Relaxed structures: ZnO

In ZnO, a fraction x of the Zn atoms was replaced by Mg. Every composition used one cell of 12 atoms with 6 of these sites, and the atoms and the lattice relaxed.

MgZnO2 (Cm), relaxed in PBE (VASP):
{"group": "Cm", "cell": {"a": 5.699, "b": 9.87, "c": 5.238, "beta": 90.0}, "sites": [["Mg", "2a", 0.335, 0, 0.0014], ["Mg", "4b", 0.1653, 0.1669, 0.4983], ["O", "2a", 0.1651, 0.5, 0.8821], ["O", "2a", 0.3285, 0, 0.3817], ["O", "4b", 0.1695, 0.1649, 0.8796], ["O", "4b", 0.3337, 0.3318, 0.3839], ["Zn", "2a", 0.1651, 0.5, 0.4955], ["Zn", "4b", 0.3347, 0.3332, 0.9988]]}
